Crystal record: Ti3SSe3Te2 (P3m1)

Ti3SSe3Te2 was derived from Zr3SSe3Te2 (P3m1; itself made from ZrSe2 by substitution) by replacing Zr by Ti.

Method
We optimised the atoms and lattice with plane-wave r2SCAN+D3(BJ), keeping the symmetry. For comparison we relaxed it with the hybrid HSE06+D3(BJ) and rVV10.

Computing times, on virtual CPUs of a shared AMD EPYC server
Method | k-points | One run
r2SCAN+D3(BJ) | 10×10×2 | 98 s on 1 CPU
rVV10 | 10×10×2 | 47 s on 1 CPU
r2SCAN | 10×10×2 | 52 s on 1 CPU
HSE06+D3(BJ) | 10×10×2 | 91 s on 6 CPUs
One run is the wall time to compute the 9-atom cell from scratch, at fixed geometry with those k-points, plus any analysis of its bands, orbitals and charges, which differs between methods.

The formation energy's elemental references include the S8 molecule. HSE06+D3(BJ): In tests on layered crystals, this functional made a layer's own lattice about 1% too small, and put the layers about 3% too close. HSE06+D3(BJ) tends to make a metal's bands too wide and its moments too large, so a GGA is often nearer to measurement. The density of states is a broadened average over interpolated bands, and can be 20% or more from the value at the Fermi level itself.

Structure
The crystal is trigonal (P3m1). Its primitive cell in JSON:
{"lattice_angstrom": [[3.5769, 0.0, 0.0], [-1.7885, 3.0977, 0.0], [0.0, 0.0, 18.7659]], "species": ["S", "Se", "Se", "Se", "Ti", "Ti", "Ti", "Te", "Te"], "fractional": [[0.3333, 0.6667, 0.7434], [0.6667, 0.3333, 0.2448], [0.3333, 0.6667, 0.0853], [0.6667, 0.3333, 0.5919], [0.0, 0.0, 0.0088], [0.0, 0.0, 0.3213], [0.0, 0.0, 0.6742], [0.3333, 0.6667, 0.4198], [0.6667, 0.3333, 0.9104]]}

Properties
Property | Method and value
Formation energy (eV/atom) | r2SCAN+D3(BJ) gives −1.190, HSE06+D3(BJ) gives −1.179, rVV10 gives −0.997
Volume per atom (Å³) | r2SCAN+D3(BJ) gives 23.10, HSE06+D3(BJ) gives 21.25, rVV10 gives 23.86
Bulk modulus (GPa) | rVV10 gives 36
Density of states at E_F (states/eV per atom) | r2SCAN+D3(BJ) gives 0.34, HSE06+D3(BJ) gives 0.25, rVV10 gives 0.43

It has no band gap in r2SCAN+D3(BJ), and the states at the Fermi level are mainly Ti d. It has none in HSE06+D3(BJ) either.

Stability
At 0 K, r2SCAN+D3(BJ) finds no imaginary vibration at the zone centre.